Relaxed structures: Sc4WRu5

Films of Sc4WRu5 were cut with (110) or (101) faces. Each has the bulk's composition, and bare surfaces. Indices refer to the conventional cell of the ordered crystal (P4/mmm). On the cubic axes of the simpler crystal in which Sc and W aren't told apart, (110) is of the type {110} and (101) is of the type {510}. The in-plane lattice was held at the bulk's, and all atoms relaxed.

Sc4WRu5 (P4/mmm), relaxed in PBEsol:
{"group": "P4/mmm", "cell": {"a": 3.131, "c": 15.926}, "sites": [["Ru", "1d", 0.5, 0.5, 0.5], ["Ru", "2h", 0.5, 0.5, 0.0925], ["Ru", "2h", 0.5, 0.5, 0.2973], ["Sc", "2g", 0, 0, 0.2036], ["Sc", "2g", 0, 0, 0.4002], ["W", "1a", 0, 0, 0]]}

The (110) surface of Sc4WRu5 (P4/mmm), 8.9 Å film, relaxed in r2SCAN:
40
Lattice="16.0475 0 0 0 4.4638 0 0 0 19.6413" pbc="T T F"
Sc 3.126 2.232 6.333
Sc 12.922 2.232 6.333
Ru 4.767 0 6.492
Ru 8.024 0 6.499
Ru 11.28 0 6.492
Sc 6.391 2.232 6.49
Sc 9.657 2.232 6.49
W 0 2.232 6.626
Ru 1.418 0 6.668
Ru 14.629 0 6.668
W 0 0 8.697
Sc 3.268 0 8.666
Sc 6.415 0 8.692
Sc 9.632 0 8.692
Sc 12.779 0 8.666
Ru 1.482 2.232 8.728
Ru 4.761 2.232 8.665
Ru 8.024 2.232 8.675
Ru 11.287 2.232 8.665
Ru 14.565 2.232 8.728
Ru 1.482 0 10.913
Ru 14.565 0 10.913
W 0 2.232 10.944
Sc 6.415 2.232 10.949
Sc 9.632 2.232 10.949
Ru 4.761 0 10.976
Ru 8.024 0 10.966
Ru 11.287 0 10.976
Sc 3.268 2.232 10.975
Sc 12.779 2.232 10.975
W 0 0 13.015
Ru 1.418 2.232 12.974
Ru 14.629 2.232 12.974
Ru 4.767 2.232 13.15
Ru 8.024 2.232 13.143
Ru 11.28 2.232 13.15
Sc 6.391 0 13.152
Sc 9.657 0 13.152
Sc 3.126 0 13.308
Sc 12.922 0 13.308

The (110) surface of Sc4WRu5 (P4/mmm), 8.9 Å film, relaxed in PBEsol:
40
Lattice="15.9258 0 0 0 4.4274 0 0 0 19.6413" pbc="T T F"
Sc 3.116 2.214 6.347
Sc 12.81 2.214 6.347
Ru 4.731 0 6.537
Ru 7.963 0 6.548
Ru 11.195 0 6.537
Sc 6.347 2.214 6.5
Sc 9.579 2.214 6.5
Ru 1.42 0 6.677
Ru 14.506 0 6.677
W 0 2.214 6.653
W 0 0 8.705
Sc 3.246 0 8.676
Sc 6.367 0 8.703
Sc 9.559 0 8.703
Sc 12.68 0 8.676
Ru 1.489 2.214 8.736
Ru 4.724 2.214 8.668
Ru 7.963 2.214 8.678
Ru 11.202 2.214 8.668
Ru 14.437 2.214 8.736
Ru 1.489 0 10.905
Ru 14.437 0 10.905
W 0 2.214 10.936
Sc 6.367 2.214 10.938
Sc 9.559 2.214 10.938
Ru 4.724 0 10.973
Ru 7.963 0 10.963
Ru 11.202 0 10.973
Sc 3.246 2.214 10.966
Sc 12.68 2.214 10.966
W 0 0 12.988
Ru 1.42 2.214 12.965
Ru 14.506 2.214 12.965
Sc 6.347 0 13.141
Sc 9.579 0 13.141
Ru 4.731 2.214 13.104
Ru 7.963 2.214 13.093
Ru 11.195 2.214 13.104
Sc 3.116 0 13.295
Sc 12.81 0 13.295

The (101) surface of Sc4WRu5 (P4/mmm), 12.3 Å film, relaxed in r2SCAN:
40
Lattice="16.3549 0 0 0 3.1564 0 0 0 24.7192" pbc="T T F"
Sc 9.249 0 6.569
Ru 0.709 1.578 6.719
Sc 12.545 0 7.141
Ru 4.629 1.578 7.2
Ru 7.533 1.578 7.684
W 15.722 0 7.897
Sc 2.662 0 8.13
Ru 10.751 1.578 8.198
Sc 5.699 0 8.948
Ru 13.903 1.578 9.02
Sc 8.849 0 9.593
Ru 0.501 1.578 9.597
Ru 3.779 1.578 10.108
Sc 11.91 0 10.206
Ru 7.004 1.578 10.825
W 15.099 0 10.884
Sc 2.014 0 11.367
Ru 10.149 1.578 11.462
Sc 5.078 0 12.015
Ru 13.345 1.578 12.102
Ru 16.322 1.578 12.617
Sc 8.235 0 12.704
Ru 3.164 1.578 13.258
Sc 11.298 0 13.352
W 14.568 0 13.835
Ru 6.309 1.578 13.895
Sc 1.402 0 14.513
Ru 9.534 1.578 14.612
Sc 4.463 0 15.126
Ru 12.811 1.578 15.123
Ru 15.765 1.578 15.699
Sc 7.614 0 15.771
Ru 2.561 1.578 16.521
Sc 10.65 0 16.589
W 13.945 0 16.823
Ru 5.779 1.578 17.035
Ru 8.684 1.578 17.519
Sc 0.767 0 17.578
Ru 12.603 1.578 18
Sc 4.064 0 18.15

The (101) surface of Sc4WRu5 (P4/mmm), 12.3 Å film, relaxed in PBEsol:
40
Lattice="16.2306 0 0 0 3.1307 0 0 0 24.7192" pbc="T T F"
Sc 9.167 0 6.598
Ru 0.712 1.565 6.772
Sc 12.451 0 7.182
Ru 4.658 1.565 7.24
Ru 7.462 1.565 7.725
W 15.592 0 7.97
Sc 2.632 0 8.151
Ru 10.653 1.565 8.233
Sc 5.669 0 9.006
Ru 13.771 1.565 9.049
Sc 8.789 0 9.617
Ru 0.527 1.565 9.628
Ru 3.748 1.565 10.11
Sc 11.817 0 10.224
Ru 6.958 1.565 10.844
W 14.978 0 10.934
Sc 1.996 0 11.371
Ru 10.064 1.565 11.476
Sc 5.038 0 12.016
Ru 13.19 1.565 12.096
Ru 0.021 1.565 12.623
Sc 8.173 0 12.703
Ru 3.147 1.565 13.244
Sc 11.215 0 13.348
W 14.464 0 13.785
Ru 6.253 1.565 13.875
Sc 1.394 0 14.495
Ru 9.463 1.565 14.609
Sc 4.422 0 15.102
Ru 12.685 1.565 15.091
Sc 7.542 0 15.713
Ru 15.671 1.565 15.671
Ru 2.558 1.565 16.486
Sc 10.579 0 16.568
W 13.85 0 16.749
Ru 5.749 1.565 16.994
Sc 0.76 0 17.538
Ru 8.553 1.565 17.48
Ru 12.499 1.565 17.947
Sc 4.044 0 18.121
